Li2LuInI6 (Fm-3m)

Li2LuInI6 was modelled from Li2ScInI6 (Fm-3m; itself made from K2ScInI6 by substitution) by replacing Sc by Lu.

Method
VASP relaxed the cell in PBE, with PBE PAW potentials (Li_sv, In_d, I, Lu_3), a 520 eV cutoff, Gaussian smearing of 0.02 eV. That geometry also served for the hybrid HSE06 (VASP). A copy was also relaxed with the machine-learned potential PET-OMat-S.

Computing times, on virtual CPUs of a shared server
Method | k-points | One run
PBE (VASP) | 4×4×4 | 3.2 min on 2 CPUs
HSE06 (VASP) | 2×2×2 | 7.3 min on 4 CPUs
PET-OMat-S | n/a | 1.7 s on 1 CPU
One run is the wall time to compute the 10-atom cell from scratch, at fixed geometry with those k-points, plus any analysis of its bands, orbitals and charges, which differs between methods.

A machine-learned potential finds that this structure, once disturbed, distorts and gains at least 286 meV per atom. Spin-orbit coupling is left out of the properties listed below, though the crystal holds I. The formation energy's elemental references include the I2 molecule.

Structure
The crystal is cubic (Fm-3m). Its primitive cell in fractional coordinates:
a, b, c = 8.842, 8.842, 8.842 Å; α, β, γ = 60°, 60°, 60°
Li 0.75 0.75 0.75
Li 0.25 0.25 0.25
Lu 0 0 0
In 0.5 0.5 0.5
I 0.7631 0.2369 0.2369
I 0.2369 0.2369 0.7631
I 0.2369 0.7631 0.7631
I 0.2369 0.7631 0.2369
I 0.7631 0.2369 0.7631
I 0.7631 0.7631 0.2369

Lu has 6 I at 2.96 Å; In has 6 I at 3.29 Å.

Stability
At 0 K, PET-OMat-S finds it unstable, with imaginary vibration at the zone centre (down to 144i cm⁻¹).

Properties
Method | Band gap (eV) | Formation energy (eV/atom) | Volume per atom (Å³)
PBE | 1.63 | −0.927 | 48.88
HSE06 | 2.28 | n/a | n/a
PET-OMat-S | n/a | −0.931 | 49.00

In PBE the gap is indirect; the valence edge is mainly I p and In s; the conduction edge is mainly Li s and I s.